Computed properties of CaPdGa2Sn (I4mm)

CaPdGa2Sn was derived from CaPdGa2Ge (I4mm) by replacing Ge by Sn.

PBEsol: plane-wave DFT (our DFT code), gave the structure
HSE06: hybrid DFT (our DFT code), relaxed for itself
PET-OMat-S: machine-learned potential, relaxed for itself
r2SCAN: meta-GGA DFT (VASP), relaxed for itself

Computing times, on virtual CPUs of a shared AMD EPYC server
Method | k-points | One run
PBEsol (our DFT code) | 9×9×9 | 36 s on 1 CPU
r2SCAN (VASP) | 9×9×9 | not given
HSE06 (our DFT code) | 7×7×7 | 52 s on 4 CPUs
RPA@r2SCAN (VASP) | n/a | not given
PET-OMat-S | n/a | under 1 s on 1 CPU
One run is the wall time to compute the 5-atom cell from scratch, at fixed geometry with those k-points, plus any analysis of its bands, orbitals and charges, which differs between methods. The RPA's time for a cell covers about twenty starts of its program, on the primitive cell and several k-meshes, which count as one run.

PBEsol: This metal's shear constants change too much with the k-mesh or smearing to give. HSE06 tends to make a metal's bands too wide and its moments too large, so a GGA is often nearer to measurement. The density of states is a broadened average over interpolated bands, and can be 20% or more from the value at the Fermi level itself.

{"space_group": "I4mm (No. 107)", "abc_angstrom": [4.167, 4.167, 11.952], "angles": [90, 90, 90], "sites": [["Ca", "2a", 0, 0, 0.0183], ["Ga", "4b", 0, 0.5, 0.2378], ["Sn", "2a", 0, 0, 0.3963], ["Pd", "2a", 0, 0, 0.618]]}

Property | PBEsol | HSE06 | PET-OMat-S | r2SCAN
Formation energy (eV/atom) | −0.584 | −0.636 | −0.550 | −0.586
Volume per atom (Å³) | 20.76 | 21.21 | 21.93 | 21.25
Bulk modulus (GPa) | 69 | 71 | 60 | n/a
Density of states at E_F (states/eV per atom) | 0.36 | 0.25 | n/a | 0.34
Highest phonon at Γ (cm⁻¹) | 188 | 186 | 180 | 190

It has no band gap in PBEsol, and the states at the Fermi level are mainly Ga p and Sn p. It has none in HSE06 either.

At 0 K, PBEsol finds no imaginary vibration at the zone centre. The RPA's numerical error is about 5 meV per atom in a crystal with a clear gap and 15 in one without, or at times three times that, so it doesn't resolve smaller differences. In RPA@r2SCAN (VASP), at the PBEsol geometry and so with some strain energy, this crystal's formation energy from the elements is −0.567 eV/atom.